Relaxed structures: ScAlN2

Hydrostatic pressure was applied to ScAlN2. The atoms and the lattice relaxed at each pressure.

ScAlN2 (P-4m2), relaxed in r2SCAN (VASP):
{"group": "P-4m2", "cell": {"a": 3.261, "c": 4.662}, "sites": [["Al", "1c", 0.5, 0.5, 0.5], ["N", "2g", 0, 0.5, 0.2779], ["Sc", "1a", 0, 0, 0]]}

ScAlN2 (P-4m2), relaxed in WC (ABINIT):
{"group": "P-4m2", "cell": {"a": 3.253, "c": 4.647}, "sites": [["Al", "1c", 0.5, 0.5, 0.5], ["N", "2g", 0, 0.5, 0.2751], ["Sc", "1a", 0, 0, 0]]}

ScAlN2 (P-4m2), relaxed in MS0 (VASP):
{"group": "P-4m2", "cell": {"a": 3.268, "c": 4.677}, "sites": [["Al", "1c", 0.5, 0.5, 0.5], ["N", "2g", 0, 0.5, 0.279], ["Sc", "1a", 0, 0, 0]]}

ScAlN2 (P-4m2), relaxed in r2SCANh (VASP):
{"group": "P-4m2", "cell": {"a": 3.257, "c": 4.653}, "sites": [["Al", "1c", 0.5, 0.5, 0.5], ["N", "2g", 0, 0.5, 0.2778], ["Sc", "1a", 0, 0, 0]]}

ScAlN2 (P-4m2), relaxed in vdW-DF2 (SIESTA):
{"group": "P-4m2", "cell": {"a": 3.333, "c": 4.756}, "sites": [["Al", "1c", 0.5, 0.5, 0.5], ["N", "2g", 0, 0.5, 0.2746], ["Sc", "1a", 0, 0, 0]]}

ScAlN2 (P-4m2), at 2 GPa, relaxed in r2SCAN (VASP):
{"group": "P-4m2", "cell": {"a": 3.249, "c": 4.646}, "sites": [["Al", "1c", 0.5, 0.5, 0.5], ["N", "2g", 0, 0.5, 0.2781], ["Sc", "1a", 0, 0, 0]]}

ScAlN2 (P-4m2), at 2 GPa, relaxed in PBEsol (VASP):
{"group": "P-4m2", "cell": {"a": 3.241, "c": 4.632}, "sites": [["Al", "1c", 0.5, 0.5, 0.5], ["N", "2g", 0, 0.5, 0.2758], ["Sc", "1a", 0, 0, 0]]}

ScAlN2 (P-4m2), at 2 GPa, relaxed in WC (ABINIT):
{"group": "P-4m2", "cell": {"a": 3.24, "c": 4.63}, "sites": [["Al", "1c", 0.5, 0.5, 0.5], ["N", "2g", 0, 0.5, 0.2753], ["Sc", "1a", 0, 0, 0]]}

ScAlN2 (P-4m2), at 2 GPa, relaxed in MS0 (VASP):
{"group": "P-4m2", "cell": {"a": 3.256, "c": 4.658}, "sites": [["Al", "1c", 0.5, 0.5, 0.5], ["N", "2g", 0, 0.5, 0.2793], ["Sc", "1a", 0, 0, 0]]}

ScAlN2 (P-4m2), at 2 GPa, relaxed in r2SCANh (VASP):
{"group": "P-4m2", "cell": {"a": 3.244, "c": 4.637}, "sites": [["Al", "1c", 0.5, 0.5, 0.5], ["N", "2g", 0, 0.5, 0.2781], ["Sc", "1a", 0, 0, 0]]}

ScAlN2 (P-4m2), at 2 GPa, relaxed in vdW-DF2 (SIESTA):
{"group": "P-4m2", "cell": {"a": 3.317, "c": 4.738}, "sites": [["Al", "1c", 0.5, 0.5, 0.5], ["N", "2g", 0, 0.5, 0.275], ["Sc", "1a", 0, 0, 0]]}

ScAlN2 (P-4m2), at 4 GPa, relaxed in r2SCAN (VASP):
{"group": "P-4m2", "cell": {"a": 3.236, "c": 4.631}, "sites": [["Al", "1c", 0.5, 0.5, 0.5], ["N", "2g", 0, 0.5, 0.2783], ["Sc", "1a", 0, 0, 0]]}

ScAlN2 (P-4m2), at 4 GPa, relaxed in PBEsol (VASP):
{"group": "P-4m2", "cell": {"a": 3.229, "c": 4.617}, "sites": [["Al", "1c", 0.5, 0.5, 0.5], ["N", "2g", 0, 0.5, 0.2761], ["Sc", "1a", 0, 0, 0]]}

ScAlN2 (P-4m2), at 4 GPa, relaxed in WC (ABINIT):
{"group": "P-4m2", "cell": {"a": 3.227, "c": 4.615}, "sites": [["Al", "1c", 0.5, 0.5, 0.5], ["N", "2g", 0, 0.5, 0.2756], ["Sc", "1a", 0, 0, 0]]}

ScAlN2 (P-4m2), at 4 GPa, relaxed in MS0 (VASP):
{"group": "P-4m2", "cell": {"a": 3.244, "c": 4.64}, "sites": [["Al", "1c", 0.5, 0.5, 0.5], ["N", "2g", 0, 0.5, 0.2795], ["Sc", "1a", 0, 0, 0]]}

ScAlN2 (P-4m2), at 4 GPa, relaxed in r2SCANh (VASP):
{"group": "P-4m2", "cell": {"a": 3.232, "c": 4.623}, "sites": [["Al", "1c", 0.5, 0.5, 0.5], ["N", "2g", 0, 0.5, 0.2783], ["Sc", "1a", 0, 0, 0]]}

ScAlN2 (P-4m2), at 4 GPa, relaxed in vdW-DF2 (SIESTA):
{"group": "P-4m2", "cell": {"a": 3.302, "c": 4.721}, "sites": [["Al", "1c", 0.5, 0.5, 0.5], ["N", "2g", 0, 0.5, 0.2753], ["Sc", "1a", 0, 0, 0]]}

ScAlN2 (P-4m2), at 6 GPa, relaxed in r2SCAN (VASP):
{"group": "P-4m2", "cell": {"a": 3.225, "c": 4.616}, "sites": [["Al", "1c", 0.5, 0.5, 0.5], ["N", "2g", 0, 0.5, 0.2785], ["Sc", "1a", 0, 0, 0]]}

ScAlN2 (P-4m2), at 6 GPa, relaxed in PBEsol (VASP):
{"group": "P-4m2", "cell": {"a": 3.217, "c": 4.602}, "sites": [["Al", "1c", 0.5, 0.5, 0.5], ["N", "2g", 0, 0.5, 0.2763], ["Sc", "1a", 0, 0, 0]]}

ScAlN2 (P-4m2), at 6 GPa, relaxed in WC (ABINIT):
{"group": "P-4m2", "cell": {"a": 3.215, "c": 4.6}, "sites": [["Al", "1c", 0.5, 0.5, 0.5], ["N", "2g", 0, 0.5, 0.2758], ["Sc", "1a", 0, 0, 0]]}

ScAlN2 (P-4m2), at 6 GPa, relaxed in MS0 (VASP):
{"group": "P-4m2", "cell": {"a": 3.233, "c": 4.623}, "sites": [["Al", "1c", 0.5, 0.5, 0.5], ["N", "2g", 0, 0.5, 0.2797], ["Sc", "1a", 0, 0, 0]]}

ScAlN2 (P-4m2), at 6 GPa, relaxed in r2SCANh (VASP):
{"group": "P-4m2", "cell": {"a": 3.221, "c": 4.609}, "sites": [["Al", "1c", 0.5, 0.5, 0.5], ["N", "2g", 0, 0.5, 0.2784], ["Sc", "1a", 0, 0, 0]]}

ScAlN2 (P-4m2), at 6 GPa, relaxed in vdW-DF2 (SIESTA):
{"group": "P-4m2", "cell": {"a": 3.288, "c": 4.702}, "sites": [["Al", "1c", 0.5, 0.5, 0.5], ["N", "2g", 0, 0.5, 0.2756], ["Sc", "1a", 0, 0, 0]]}

ScAlN2 (P-4m2), at 8 GPa, relaxed in r2SCAN (VASP):
{"group": "P-4m2", "cell": {"a": 3.213, "c": 4.602}, "sites": [["Al", "1c", 0.5, 0.5, 0.5], ["N", "2g", 0, 0.5, 0.2787], ["Sc", "1a", 0, 0, 0]]}

ScAlN2 (P-4m2), at 8 GPa, relaxed in PBEsol (VASP):
{"group": "P-4m2", "cell": {"a": 3.205, "c": 4.588}, "sites": [["Al", "1c", 0.5, 0.5, 0.5], ["N", "2g", 0, 0.5, 0.2765], ["Sc", "1a", 0, 0, 0]]}

ScAlN2 (P-4m2), at 8 GPa, relaxed in WC (ABINIT):
{"group": "P-4m2", "cell": {"a": 3.204, "c": 4.586}, "sites": [["Al", "1c", 0.5, 0.5, 0.5], ["N", "2g", 0, 0.5, 0.2759], ["Sc", "1a", 0, 0, 0]]}

ScAlN2 (P-4m2), at 8 GPa, relaxed in MS0 (VASP):
{"group": "P-4m2", "cell": {"a": 3.222, "c": 4.607}, "sites": [["Al", "1c", 0.5, 0.5, 0.5], ["N", "2g", 0, 0.5, 0.2799], ["Sc", "1a", 0, 0, 0]]}

ScAlN2 (P-4m2), at 8 GPa, relaxed in r2SCANh (VASP):
{"group": "P-4m2", "cell": {"a": 3.21, "c": 4.595}, "sites": [["Al", "1c", 0.5, 0.5, 0.5], ["N", "2g", 0, 0.5, 0.2786], ["Sc", "1a", 0, 0, 0]]}

ScAlN2 (P-4m2), at 8 GPa, relaxed in vdW-DF2 (SIESTA):
{"group": "P-4m2", "cell": {"a": 3.275, "c": 4.685}, "sites": [["Al", "1c", 0.5, 0.5, 0.5], ["N", "2g", 0, 0.5, 0.2759], ["Sc", "1a", 0, 0, 0]]}
